Relaxed structures: TiTaCo6

In TiTaCo6, one Ta atom in 4 was replaced by Zr, Mo or Hf. All runs used one cell of 32 atoms, in which the atoms and the lattice relaxed.

TiTaCo6 (P4/mmm), relaxed in LDA (VASP):
{"group": "P4/mmm", "cell": {"a": 3.53, "c": 7.034}, "sites": [["Co", "1c", 0.5, 0.5, 0], ["Co", "1d", 0.5, 0.5, 0.5], ["Co", "4i", 0, 0.5, 0.2451], ["Ta", "1b", 0, 0, 0.5], ["Ti", "1a", 0, 0, 0]]}

Zr substituting for Ta in TiTaCo6 (P4/mmm), 1 in 4, relaxed in LDA (VASP):
{"group": "I4/mmm", "cell": {"a": 7.077, "c": 14.098}, "sites": [["Co", "8f", 0.25, 0.25, 0.25], ["Co", "8h", 0.2467, 0.2467, 0.5], ["Co", "16n", 0, 0.2495, 0.3721], ["Co", "16n", 0, 0.2538, 0.1292], ["Ta", "2b", 0, 0, 0.5], ["Ta", "4c", 0, 0.5, 0], ["Ti", "4d", 0, 0.5, 0.25], ["Ti", "4e", 0, 0, 0.2493], ["Zr", "2a", 0, 0, 0]]}

Mo substituting for Ta in TiTaCo6 (P4/mmm), 1 in 4, relaxed in LDA (VASP):
{"group": "I4/mmm", "cell": {"a": 7.047, "c": 14.045}, "sites": [["Co", "8f", 0.25, 0.25, 0.25], ["Co", "8h", 0.2472, 0.2472, 0], ["Co", "16n", 0, 0.2468, 0.1261], ["Co", "16n", 0, 0.2506, 0.3729], ["Mo", "2a", 0, 0, 0], ["Ta", "2b", 0, 0, 0.5], ["Ta", "4c", 0, 0.5, 0], ["Ti", "4d", 0, 0.5, 0.25], ["Ti", "4e", 0, 0, 0.2508]]}

Hf substituting for Ta in TiTaCo6 (P4/mmm), 1 in 4, relaxed in LDA (VASP):
{"group": "I4/mmm", "cell": {"a": 7.072, "c": 14.09}, "sites": [["Co", "8f", 0.25, 0.25, 0.25], ["Co", "8h", 0.2475, 0.2475, 0.5], ["Co", "16n", 0, 0.2495, 0.3722], ["Co", "16n", 0, 0.2529, 0.1288], ["Hf", "2a", 0, 0, 0], ["Ta", "2b", 0, 0, 0.5], ["Ta", "4c", 0, 0.5, 0], ["Ti", "4d", 0, 0.5, 0.25], ["Ti", "4e", 0, 0, 0.2494]]}
